Computed properties of Pb6Ge4Se4TeS5 (Pm)

This crystal was built from Pb3Sn2Se2Te3 (R3m; itself made from PbTe by substitution) by replacing 83.3% of the Te by S in an ordered pattern, then replacing Sn by Ge.

r2SCAN: meta-GGA DFT (VASP), gave the structure
HSE06: hybrid DFT (VASP), at the r2SCAN geometry

Computing times, on virtual CPUs of a shared Intel Xeon server
Method | k-points | One run
r2SCAN (VASP) | 5×3×1 | not given
r2SCAN (GPAW) | 5×3×1 | 21 min on 8 CPUs
HSE06 (VASP) | 3×2×1 | not given
One run is the wall time to compute the 20-atom cell from scratch, at fixed geometry with those k-points, plus any analysis of its bands, orbitals and charges, which differs between methods.

A machine-learned potential finds that this structure, once disturbed, distorts and gains at least 6 meV per atom. Spin-orbit coupling is left out of the properties listed below, though the crystal holds Pb and Te. The formation energy's elemental references include the S8 molecule.

The crystal is monoclinic (Pm). Its primitive cell in POSCAR format:
Pb6Ge4Se4TeS5
1.0
-2.0632 -3.5736 0
-6.568 3.792 -0.1257
1.9339 -1.1165 -16.8975
Se Ge S Te Pb
4 4 5 1 6
Direct
0.5 0.8837 0.2143
0 0.3872 0.2127
0.5 0.0789 0.7927
0 0.5685 0.7897
0 0.1479 0.3065
0.5 0.653 0.317
0.5 0.0307 0.503
0 0.5658 0.4962
0 0.9739 0.0007
0.5 0.4757 0.003
0 0.7741 0.3991
0 0.1544 0.5791
0.5 0.6851 0.5807
0.5 0.3025 0.4034
0 0.7089 0.1095
0.5 0.209 0.1087
0 0.897 0.6884
0.5 0.402 0.6846
0 0.2997 0.9055
0.5 0.8022 0.9052

Method | Band gap (eV) | Formation energy (eV/atom) | Volume per atom (Å³) | Harmonic-mean electron mass (m_e)
r2SCAN | 0.59 | −0.435 | 26.50 | 0.238
HSE06 | 0.78 | n/a | n/a | n/a

In r2SCAN the gap is direct; the valence edge is mainly Se p, S p and Pb s; the conduction edge is mainly Ge p and Pb p. PBEsol in the program VASP disagrees on the band gap, giving 0.08 eV. mBJ in the program VASP has no result, as it failed a test of convergence.

At 0 K, the machine-learned potential PET-MAD-S 1.6 finds it unstable, with imaginary vibration at the zone centre (down to 44i cm⁻¹).